Computed properties of Bi3Sb3Te4Se2 (P3m1)

The starting structure is that of BiTe (P-3m1), with 1/2 of the Bi replaced by Sb and 1/3 of the Te replaced by Se in one ordered arrangement.

GPAW relaxed the cell in PBE+D3(BJ), with GPAW's PBE PAW data sets, plane waves to 550 eV, Gaussian smearing of 0.1 eV, D3(BJ) dispersion. That geometry also served for the hybrid HSE06 (VASP).

Computing times, on virtual CPUs of a shared server
Method | k-points | One run
PBE+D3(BJ) (GPAW) | 8×8×2 | 3.1 min on 6 CPUs
HSE06 (VASP) | 5×5×1 | not given
One run is the wall time to compute the 12-atom cell from scratch, at fixed geometry with those k-points, plus any analysis of its bands, orbitals and charges, which differs between methods.

The HSE06 k-mesh misses a band edge, which was reached by a step of 0.25 eV along the PBE+D3(BJ) bands. Spin-orbit coupling is left out of the properties listed below, though the crystal holds Bi and Te.

data_Bi3Sb3Te4Se2
_symmetry_space_group_name_H-M 'P3m1'
_symmetry_Int_Tables_number 156
_cell_length_a 4.285
_cell_length_b 4.285
_cell_length_c 23.181
_cell_angle_alpha 90
_cell_angle_beta 90
_cell_angle_gamma 120
loop_
_atom_site_label
_atom_site_fract_x
_atom_site_fract_y
_atom_site_fract_z
Se1 0 0 0.9341
Se2 0.3333 0.6667 0.6438
Sb1 0 0 0.7056
Sb2 0.3333 0.6667 0.873
Sb3 0.6667 0.3333 0.5517
Te1 0.6667 0.3333 0.0383
Te2 0.3333 0.6667 0.3708
Te3 0 0 0.2053
Te4 0.6667 0.3333 0.7894
Bi1 0.6667 0.3333 0.2929
Bi2 0.3333 0.6667 0.1145
Bi3 0 0 0.4807

Property | Method and value
Band gap (eV) | HSE06 gives 0.41
Formation energy (eV/atom) | PBE+D3(BJ) gives −0.168
Volume per atom (Å³) | PBE+D3(BJ) gives 30.72